Relaxed structures: Ba2TaO4

In Ba2TaO4, every Ba atom was replaced by Ca or Pb. Each began in the structure of Ba2TaO4, and the atoms and the lattice relaxed within its symmetry.

Ba2TaO4 (I4/mmm), relaxed in PBEsol (our DFT code):
{"group": "I4/mmm", "cell": {"a": 4.072, "c": 13.241}, "sites": [["Ba", "4e", 0, 0, 0.3522], ["O", "4c", 0, 0.5, 0], ["O", "4e", 0, 0, 0.1527], ["Ta", "2a", 0, 0, 0]]}

Ba2TaO4 (I4/mmm), relaxed in TM (VASP):
{"group": "I4/mmm", "cell": {"a": 4.097, "c": 13.35}, "sites": [["Ba", "4e", 0, 0, 0.3516], ["O", "4c", 0, 0.5, 0], ["O", "4e", 0, 0, 0.1518], ["Ta", "2a", 0, 0, 0]]}

Ca2TaO4 (I4/mmm), unstable to distortion according to a learned potential, relaxed in r2SCAN (our DFT code):
{"group": "I4/mmm", "cell": {"a": 3.973, "c": 11.933}, "sites": [["Ca", "4e", 0, 0, 0.3539], ["O", "4c", 0, 0.5, 0], ["O", "4e", 0, 0, 0.1699], ["Ta", "2a", 0, 0, 0]]}

Ca2TaO4 (I4/mmm), unstable to distortion according to a learned potential, relaxed in TM (VASP):
{"group": "I4/mmm", "cell": {"a": 3.982, "c": 12.002}, "sites": [["Ca", "4e", 0, 0, 0.3541], ["O", "4c", 0, 0.5, 0], ["O", "4e", 0, 0, 0.1694], ["Ta", "2a", 0, 0, 0]]}

Ca2TaO4 (I4/mmm), unstable to distortion according to a learned potential, relaxed in HSE06 (our DFT code):
{"group": "I4/mmm", "cell": {"a": 3.961, "c": 12.001}, "sites": [["Ca", "4e", 0, 0, 0.3519], ["O", "4c", 0, 0.5, 0], ["O", "4e", 0, 0, 0.1694], ["Ta", "2a", 0, 0, 0]]}

Pb2TaO4 (I4/mmm), unstable to distortion according to a learned potential, relaxed in TM (VASP):
{"group": "I4/mmm", "cell": {"a": 3.991, "c": 13.361}, "sites": [["O", "4c", 0, 0.5, 0], ["O", "4e", 0, 0, 0.1509], ["Pb", "4e", 0, 0, 0.3374], ["Ta", "2a", 0, 0, 0]]}

Pb2TaO4 (I4/mmm), unstable to distortion according to a learned potential, relaxed in HSE06 (our DFT code):
{"group": "I4/mmm", "cell": {"a": 3.973, "c": 13.499}, "sites": [["O", "4c", 0, 0.5, 0], ["O", "4e", 0, 0, 0.1479], ["Pb", "4e", 0, 0, 0.3349], ["Ta", "2a", 0, 0, 0]]}

Pb2TaO4 (I4/mmm), held on the lattice of Ba2TaO4, relaxed in r2SCAN (our DFT code):
{"group": "I4/mmm", "cell": {"a": 4.097, "c": 13.377}, "sites": [["O", "4c", 0, 0.5, 0], ["O", "4e", 0, 0, 0.1487], ["Pb", "4e", 0, 0, 0.3382], ["Ta", "2a", 0, 0, 0]]}

Pb2TaO4 (I4/mmm), held on the lattice of Ba2TaO4, relaxed in PBEsol (our DFT code):
{"group": "I4/mmm", "cell": {"a": 4.072, "c": 13.241}, "sites": [["O", "4c", 0, 0.5, 0], ["O", "4e", 0, 0, 0.1507], ["Pb", "4e", 0, 0, 0.3391], ["Ta", "2a", 0, 0, 0]]}

Pb2TaO4 (I4/mmm), held on the lattice of Ba2TaO4, relaxed in TM (VASP):
{"group": "I4/mmm", "cell": {"a": 4.097, "c": 13.35}, "sites": [["O", "4c", 0, 0.5, 0], ["O", "4e", 0, 0, 0.1501], ["Pb", "4e", 0, 0, 0.3397], ["Ta", "2a", 0, 0, 0]]}

Pb2TaO4 (I4/mmm), held on the lattice of Ba2TaO4, relaxed in HSE06 (our DFT code):
{"group": "I4/mmm", "cell": {"a": 4.071, "c": 13.421}, "sites": [["O", "4c", 0, 0.5, 0], ["O", "4e", 0, 0, 0.1476], ["Pb", "4e", 0, 0, 0.3365], ["Ta", "2a", 0, 0, 0]]}
